Orthorhombic Ca3Hf2TiIr3Ga3 from first principles

Ca3Hf2TiIr3Ga3 was modelled from MgTiIrGa (F-43m) by replacing Mg by Ca, then replacing 66.7% of the Ti by Hf in an ordered pattern.

We optimised the atoms and lattice with plane-wave HSE06 in our DFT code, keeping the symmetry. We then ran TM (VASP) on the result. For comparison we relaxed it with r2SCAN (our DFT code) and the machine-learned potential PET-OMat-S+D3(BJ).

Computing times, on virtual CPUs of a shared AMD EPYC server
Method | k-points | One run
HSE06 (our DFT code) | 4×4×4 | 69 s on 4 CPUs
r2SCAN (our DFT code) | 6×6×6 | 2.7 min on 1 CPU
TM (VASP) | 6×6×6 | not given
PET-OMat-S+D3(BJ) | n/a | under 1 s on 1 CPU
One run is the wall time to compute the 12-atom cell from scratch, at fixed geometry with those k-points, plus any analysis of its bands, orbitals and charges, which differs between methods. Semilocal runs correct the energies, forces and stresses of HSE06 (our DFT code) for a coarse k-mesh, and a single run's time leaves them out.

Spin-orbit coupling is left out of the properties listed below, though the crystal holds Ir. TM is Tao and Mo's meta-GGA, which comes from an expansion of the density matrix. TM typically makes a semiconductor's gap 1.0 eV too narrow. The HSE06 k-mesh is coarse, which can put its gap about 0.05 eV off.

data_Ca3Hf2TiIr3Ga3
_symmetry_space_group_name_H-M 'Imm2'
_symmetry_Int_Tables_number 44
_cell_length_a 4.615
_cell_length_b 13.8
_cell_length_c 6.527
_cell_angle_alpha 90
_cell_angle_beta 90
_cell_angle_gamma 90
loop_
_atom_site_label
_atom_site_fract_x
_atom_site_fract_y
_atom_site_fract_z
Ca1 0 0 0.0188
Ca2 0 0.3413 0.9906
Ti1 0.5 0 0.2432
Hf1 0 0.1658 0.7513
Ga1 0 0.5 0.2606
Ga2 0 0.1728 0.2464
Ir1 0 0 0.4953
Ir2 0 0.3354 0.5028

Property | HSE06 | r2SCAN | PET-OMat-S+D3(BJ) | TM
Band gap (eV) | 1.35 | 0.92 | n/a | 0.81
Formation energy (eV/atom) | −0.507 | −0.507 | −0.476 | n/a
Volume per atom (Å³) | 17.32 | 17.32 | 17.00 | n/a
Bulk modulus (GPa) | 133 | 132 | 129 | n/a
Harmonic-mean electron mass (m_e) | n/a | 0.927 | n/a | 0.952
Harmonic-mean hole mass (m_e) | 0.63 | 0.65 | n/a | 0.73
Shear modulus (GPa) | 57 | 54 | 52 | n/a
Debye temperature from elasticity (K) | 299 | 292 | 287 | n/a

In HSE06 the gap is indirect.

At 0 K, PBEsol in our DFT code finds no imaginary vibration at the zone centre.